Relaxed structures: NbCo2

A uniaxial stress strained NbCo2 along [111]. Positive strain is tensile. The atoms and the rest of the lattice relaxed, so that the only stress is the imposed one.

NbCo2 (Fd-3m), +1% uniaxial strain along [111], relaxed in r2SCAN (our DFT code):
{"group": "R-3m", "cell": {"a": 4.707, "c": 11.676}, "sites": [["Co", "3a", 0, 0, 0], ["Co", "9d", 0, 0.5, 0.5], ["Nb", "6c", 0, 0, 0.3755]]}

NbCo2 (Fd-3m), +1% uniaxial strain along [111], relaxed in PBEsol (our DFT code):
{"group": "R-3m", "cell": {"a": 4.687, "c": 11.625}, "sites": [["Co", "3a", 0, 0, 0], ["Co", "9d", 0, 0.5, 0.5], ["Nb", "6c", 0, 0, 0.3755]]}

NbCo2 (Fd-3m), +1% uniaxial strain along [111], relaxed in LDA (VASP):
{"group": "R-3m", "cell": {"a": 4.657, "c": 11.553}, "sites": [["Co", "3b", 0, 0, 0.5], ["Co", "9e", 0, 0.5, 0], ["Nb", "6c", 0, 0, 0.1245]]}

NbCo2 (Fd-3m), +1% uniaxial strain along [111], relaxed in r2SCAN-L (VASP):
{"group": "R-3m", "cell": {"a": 4.722, "c": 11.713}, "sites": [["Co", "3b", 0, 0, 0.5], ["Co", "9e", 0, 0.5, 0], ["Nb", "6c", 0, 0, 0.1245]]}

NbCo2 (Fd-3m), +1% uniaxial strain along [111], relaxed in r2SCAN+SOC (our DFT code):
{"group": "R-3m", "cell": {"a": 4.707, "c": 11.676}, "sites": [["Co", "3b", 0, 0, 0.5], ["Co", "9e", 0, 0.5, 0], ["Nb", "6c", 0, 0, 0.1245]]}

NbCo2 (Fd-3m), +1% uniaxial strain along [111], relaxed in HSE06 (our DFT code):
{"group": "R-3m", "cell": {"a": 4.69, "c": 11.639}, "sites": [["Co", "3b", 0, 0, 0.5], ["Co", "9e", 0, 0.5, 0], ["Nb", "6c", 0, 0, 0.1238]]}

NbCo2 (Fd-3m), +2% uniaxial strain along [111], relaxed in r2SCAN (our DFT code):
{"group": "R-3m", "cell": {"a": 4.695, "c": 11.791}, "sites": [["Co", "3a", 0, 0, 0], ["Co", "9d", 0, 0.5, 0.5], ["Nb", "6c", 0, 0, 0.3761]]}

NbCo2 (Fd-3m), +2% uniaxial strain along [111], relaxed in PBEsol (our DFT code):
{"group": "R-3m", "cell": {"a": 4.675, "c": 11.74}, "sites": [["Co", "3b", 0, 0, 0.5], ["Co", "9e", 0, 0.5, 0], ["Nb", "6c", 0, 0, 0.124]]}

NbCo2 (Fd-3m), +2% uniaxial strain along [111], relaxed in LDA (VASP):
{"group": "R-3m", "cell": {"a": 4.645, "c": 11.667}, "sites": [["Co", "3a", 0, 0, 0], ["Co", "9d", 0, 0.5, 0.5], ["Nb", "6c", 0, 0, 0.376]]}

NbCo2 (Fd-3m), +2% uniaxial strain along [111], relaxed in r2SCAN-L (VASP):
{"group": "R-3m", "cell": {"a": 4.71, "c": 11.829}, "sites": [["Co", "3a", 0, 0, 0], ["Co", "9d", 0, 0.5, 0.5], ["Nb", "6c", 0, 0, 0.3761]]}

NbCo2 (Fd-3m), +2% uniaxial strain along [111], relaxed in r2SCAN+SOC (our DFT code):
{"group": "R-3m", "cell": {"a": 4.695, "c": 11.792}, "sites": [["Co", "3a", 0, 0, 0], ["Co", "9d", 0, 0.5, 0.5], ["Nb", "6c", 0, 0, 0.3762]]}

NbCo2 (Fd-3m), +2% uniaxial strain along [111], relaxed in HSE06 (our DFT code):
{"group": "R-3m", "cell": {"a": 4.676, "c": 11.754}, "sites": [["Co", "3a", 0, 0, 0], ["Co", "9d", 0, 0.5, 0.5], ["Nb", "6c", 0, 0, 0.3775]]}

NbCo2 (Fd-3m), +3% uniaxial strain along [111], relaxed in r2SCAN (our DFT code):
{"group": "R-3m", "cell": {"a": 4.684, "c": 11.907}, "sites": [["Co", "3a", 0, 0, 0], ["Co", "9d", 0, 0.5, 0.5], ["Nb", "6c", 0, 0, 0.3768]]}

NbCo2 (Fd-3m), +3% uniaxial strain along [111], relaxed in PBEsol (our DFT code):
{"group": "R-3m", "cell": {"a": 4.664, "c": 11.856}, "sites": [["Co", "3a", 0, 0, 0], ["Co", "9d", 0, 0.5, 0.5], ["Nb", "6c", 0, 0, 0.3767]]}

NbCo2 (Fd-3m), +3% uniaxial strain along [111], relaxed in LDA (VASP):
{"group": "R-3m", "cell": {"a": 4.634, "c": 11.782}, "sites": [["Co", "3a", 0, 0, 0], ["Co", "9d", 0, 0.5, 0.5], ["Nb", "6c", 0, 0, 0.3767]]}

NbCo2 (Fd-3m), +3% uniaxial strain along [111], relaxed in r2SCAN-L (VASP):
{"group": "R-3m", "cell": {"a": 4.699, "c": 11.945}, "sites": [["Co", "3a", 0, 0, 0], ["Co", "9d", 0, 0.5, 0.5], ["Nb", "6c", 0, 0, 0.3767]]}

NbCo2 (Fd-3m), +3% uniaxial strain along [111], relaxed in r2SCAN+SOC (our DFT code):
{"group": "R-3m", "cell": {"a": 4.684, "c": 11.908}, "sites": [["Co", "3b", 0, 0, 0.5], ["Co", "9e", 0, 0.5, 0], ["Nb", "6c", 0, 0, 0.1231]]}

NbCo2 (Fd-3m), +3% uniaxial strain along [111], relaxed in HSE06 (our DFT code):
{"group": "R-3m", "cell": {"a": 4.662, "c": 11.869}, "sites": [["Co", "3a", 0, 0, 0], ["Co", "9d", 0, 0.5, 0.5], ["Nb", "6c", 0, 0, 0.3787]]}

NbCo2 (Fd-3m), +3% uniaxial strain along [111], relaxed in HSE12s (our DFT code):
{"group": "R-3m", "cell": {"a": 4.668, "c": 11.905}, "sites": [["Co", "3a", 0, 0, 0], ["Co", "9d", 0, 0.5, 0.5], ["Nb", "6c", 0, 0, 0.3802]]}

NbCo2 (Fd-3m), +3% uniaxial strain along [111], other dimensions held, relaxed in r2SCAN (our DFT code):
{"group": "R-3m", "cell": {"a": 4.719, "c": 11.907}, "sites": [["Co", "3a", 0, 0, 0], ["Co", "9d", 0, 0.5, 0.5], ["Nb", "6c", 0, 0, 0.3765]]}

NbCo2 (Fd-3m), +3% uniaxial strain along [111], other dimensions held, relaxed in PBEsol (our DFT code):
{"group": "R-3m", "cell": {"a": 4.699, "c": 11.856}, "sites": [["Co", "3b", 0, 0, 0.5], ["Co", "9e", 0, 0.5, 0], ["Nb", "6c", 0, 0, 0.1236]]}

NbCo2 (Fd-3m), +3% uniaxial strain along [111], other dimensions held, relaxed in LDA (VASP):
{"group": "R-3m", "cell": {"a": 4.67, "c": 11.782}, "sites": [["Co", "3a", 0, 0, 0], ["Co", "9d", 0, 0.5, 0.5], ["Nb", "6c", 0, 0, 0.3764]]}

NbCo2 (Fd-3m), +3% uniaxial strain along [111], other dimensions held, relaxed in r2SCAN-L (VASP):
{"group": "R-3m", "cell": {"a": 4.735, "c": 11.945}, "sites": [["Co", "3a", 0, 0, 0], ["Co", "9d", 0, 0.5, 0.5], ["Nb", "6c", 0, 0, 0.3764]]}

NbCo2 (Fd-3m), +3% uniaxial strain along [111], other dimensions held, relaxed in r2SCAN+SOC (our DFT code):
{"group": "R-3m", "cell": {"a": 4.72, "c": 11.908}, "sites": [["Co", "3b", 0, 0, 0.5], ["Co", "9e", 0, 0.5, 0], ["Nb", "6c", 0, 0, 0.1234]]}

NbCo2 (Fd-3m), +3% uniaxial strain along [111], other dimensions held, relaxed in HSE06 (our DFT code):
{"group": "R-3m", "cell": {"a": 4.705, "c": 11.869}, "sites": [["Co", "3b", 0, 0, 0.5], ["Co", "9e", 0, 0.5, 0], ["Nb", "6c", 0, 0, 0.122]]}
